Relaxed structures: CaMgSbI

In a sheet of CaMgSbI, one Ca atom in 8 was replaced by Ag or Bi. All runs used one cell of 32 atoms, in which the atoms and the in-plane lattice relaxed.

A sheet of CaMgSbI, relaxed in PBEsol:
32
Lattice="9.1823 0 0 -4.5912 7.9521 0 0 0 24.09" pbc="T T F"
I 0 2.651 6.602
I 4.591 2.651 6.602
I -2.296 6.627 6.602
I 2.296 6.627 6.602
Ca 0 0 8.272
Ca 4.591 0 8.272
Ca -2.296 3.976 8.272
Ca 2.296 3.976 8.272
Sb 2.296 1.325 10.108
Sb 6.887 1.325 10.108
Sb 0 5.301 10.108
Sb 4.591 5.301 10.108
Mg 0 2.651 11.073
Mg 4.591 2.651 11.073
Mg -2.296 6.627 11.073
Mg 2.296 6.627 11.073
Mg 2.296 1.325 13.017
Mg 6.887 1.325 13.017
Mg 0 5.301 13.017
Mg 4.591 5.301 13.017
Sb 0 2.651 13.982
Sb 4.591 2.651 13.982
Sb -2.296 6.627 13.982
Sb 2.296 6.627 13.982
Ca 0 0 15.818
Ca 4.591 0 15.818
Ca -2.296 3.976 15.818
Ca 2.296 3.976 15.818
I 2.296 1.325 17.488
I 6.887 1.325 17.488
I 0 5.301 17.488
I 4.591 5.301 17.488

A sheet of CaMgSbI, relaxed in r2SCAN:
32
Lattice="9.2527 0 0 -4.6263 8.013 0 0 0 24.09" pbc="T T F"
I 0 2.671 6.526
I 4.626 2.671 6.526
I -2.313 6.678 6.526
I 2.313 6.678 6.526
Ca 0 0 8.228
Ca 4.626 0 8.228
Ca -2.313 4.007 8.228
Ca 2.313 4.007 8.228
Sb 2.313 1.336 10.117
Sb 6.939 1.336 10.117
Sb 0 5.342 10.117
Sb 4.626 5.342 10.117
Mg 0 2.671 11.06
Mg 4.626 2.671 11.06
Mg -2.313 6.678 11.06
Mg 2.313 6.678 11.06
Mg 2.313 1.336 13.03
Mg 6.939 1.336 13.03
Mg 0 5.342 13.03
Mg 4.626 5.342 13.03
Sb 0 2.671 13.973
Sb 4.626 2.671 13.973
Sb -2.313 6.678 13.973
Sb 2.313 6.678 13.973
Ca 0 0 15.862
Ca 4.626 0 15.862
Ca -2.313 4.007 15.862
Ca 2.313 4.007 15.862
I 2.313 1.336 17.564
I 6.939 1.336 17.564
I 0 5.342 17.564
I 4.626 5.342 17.564

Bi substituting for Ca in a sheet of CaMgSbI, 1 in 8, spin-polarized, relaxed in PBEsol:
32
Lattice="9.2393 0 0 -4.6197 8.0015 0 0 0 24.09" pbc="T T F"
I 0 2.668 6.63
I 4.62 2.667 6.625
I -2.309 6.668 6.63
I 2.309 6.668 6.63
Ca 0 0 8.281
Ca 4.62 0.003 8.281
Ca 2.312 3.999 8.281
Ca 6.927 3.999 8.281
Sb 2.311 1.334 10.112
Sb 6.929 1.334 10.112
Sb 0 5.334 10.104
Sb 4.62 5.333 10.112
Mg 0 2.65 11.063
Mg 4.62 2.667 11.079
Mg -2.325 6.677 11.063
Mg 2.325 6.677 11.063
Mg 2.322 1.341 13.025
Mg 6.917 1.341 13.025
Mg 0 5.334 12.984
Mg 4.62 5.32 13.025
Sb 0 2.695 13.992
Sb 4.62 2.667 13.973
Sb -2.286 6.654 13.992
Sb 2.286 6.654 13.992
Bi 0 0 15.471
Ca 4.62 0.023 15.884
Ca 2.33 3.989 15.884
Ca 6.909 3.989 15.884
I 2.377 1.373 17.494
I 6.862 1.373 17.494
I 0 5.334 17.482
I 4.62 5.256 17.494

Bi substituting for Ca in a sheet of CaMgSbI, 1 in 8, spin-polarized, relaxed in r2SCAN:
32
Lattice="9.3151 0 0 -4.6575 8.0671 0 0 0 24.09" pbc="T T F"
I 4.658 2.689 6.547
I 0 2.691 6.55
I -2.327 6.722 6.55
I 2.327 6.722 6.55
Ca 0 0 8.234
Ca 4.658 0.003 8.236
Ca 2.331 4.032 8.236
Ca 6.984 4.032 8.236
Sb 2.329 1.345 10.118
Sb 6.986 1.345 10.118
Sb 0 5.378 10.116
Sb 4.658 5.377 10.118
Mg 0 2.67 11.049
Mg -2.346 6.732 11.049
Mg 2.346 6.732 11.049
Mg 4.658 2.689 11.067
Mg 2.346 1.355 13.037
Mg 6.969 1.355 13.037
Mg 0 5.378 12.996
Mg 4.658 5.358 13.037
Sb 0 2.725 13.978
Sb 4.658 2.689 13.962
Sb -2.297 6.704 13.978
Sb 2.297 6.704 13.978
Bi 0 0 15.416
Ca 4.658 0.031 15.962
Ca 2.356 4.018 15.962
Ca 6.959 4.018 15.962
I 2.403 1.388 17.582
I 6.912 1.388 17.582
I 4.658 5.292 17.582
I 0 5.378 17.567
